Computed properties of WSeO6 (P6/mmm)

This crystal was derived from WMoO6 (P6/mmm; itself made from WO3 by substitution) by replacing Mo by Se.

LDA: plane-wave DFT (VASP), gave the structure
PET-OMat-S: machine-learned potential, relaxed for itself

Computing times, on virtual CPUs of a shared server
Method | k-points | One run
LDA (VASP) | 5×5×4 | 2.1 min on 4 CPUs
PET-OMat-S | n/a | under 1 s on 1 CPU
One run is the wall time to compute the 24-atom cell from scratch, at fixed geometry with those k-points, plus any analysis of its bands, orbitals and charges, which differs between methods.

A machine-learned potential finds that this structure, once disturbed, distorts and gains at least 42 meV per atom. The density of states is a broadened average over interpolated bands, and can be 20% or more from the value at the Fermi level itself. The orbitals' densities at the program's own Fermi level add up to more than the LDA density of states. Two such values in three are over 10% too low, and some by half.

Hexagonal, P6/mmm (No. 191), with a = 7.163 Å, c = 7.331 Å
O 6l (0.2097, 0.4194, 0), 6i (0, 1/2, 0.257), 6m (0.2001, 0.4002, 1/2)
Se 3g (0, 1/2, 1/2)
W 3f (0, 1/2, 0)

At 0 K, PET-OMat-S finds it unstable, with imaginary vibration at the zone centre (down to 167i cm⁻¹).

Property | LDA | PET-OMat-S
Formation energy (eV/atom) | −1.428 | n/a
Volume per atom (Å³) | 13.57 | 14.35
Density of states within 0.4 eV of E_F (states/eV per atom) | 0.22 | n/a

It has no band gap in LDA, and the states at the Fermi level are mainly O p.